Relaxed structures: CuO

The outermost plane of O on both faces of a (101) film of CuO was replaced by S or Se. The film has 16 atoms in its cell. They relaxed, at the in-plane lattice that an earlier step gave it.

A (101) film of CuO, about 10 Å thick, relaxed in PBE (VASP):
16
Lattice="5.9406 0 0 0 2.9457 0 0 0 21.9523" pbc="T T F"
O 0.43 1.473 6.595
Cu 1.543 0 7.091
Cu 4.618 1.473 7.172
O 2.756 1.473 7.636
O 4.897 1.473 9.217
Cu 3.036 1.473 9.649
Cu 0.073 0 9.777
O 1.227 1.473 10.319
O 3.352 1.473 11.633
Cu 4.507 0 12.175
Cu 1.543 1.473 12.303
O 5.623 1.473 12.735
O 1.824 1.473 14.316
Cu 5.902 1.473 14.781
Cu 3.037 0 14.861
O 4.15 1.473 15.357

A (101) film of CuO, about 10 Å thick, with S for the outermost O, relaxed in PBE (VASP):
16
Lattice="5.9406 0 0 0 2.9457 0 0 0 21.7628" pbc="T T F"
S 0.355 1.473 5.787
Cu 1.633 0 6.862
Cu 4.549 1.473 7.03
O 2.7 1.473 7.637
O 4.906 1.473 9.089
Cu 3.049 1.473 9.574
Cu 0.068 0 9.667
O 1.225 1.473 10.228
O 3.354 1.473 11.535
Cu 4.511 0 12.096
Cu 1.53 1.473 12.189
O 5.614 1.473 12.674
O 1.88 1.473 14.125
Cu 0.03 1.473 14.733
Cu 2.947 0 14.901
S 4.224 1.473 15.975

A (101) film of CuO, about 10 Å thick, with Se for the outermost O, relaxed in PBE (VASP):
16
Lattice="5.9406 0 0 0 2.9457 0 0 0 21.7628" pbc="T T F"
Se 0.292 1.473 5.554
Cu 1.649 0 6.837
Cu 4.488 1.473 7.017
O 2.659 1.473 7.672
O 4.906 1.473 9.065
Cu 3.05 1.473 9.581
Cu 0.066 0 9.654
O 1.22 1.473 10.23
O 3.36 1.473 11.533
Cu 4.513 0 12.108
Cu 1.529 1.473 12.182
O 5.614 1.473 12.697
O 1.92 1.473 14.091
Cu 0.091 1.473 14.746
Cu 2.931 0 14.925
Se 4.288 1.473 16.208
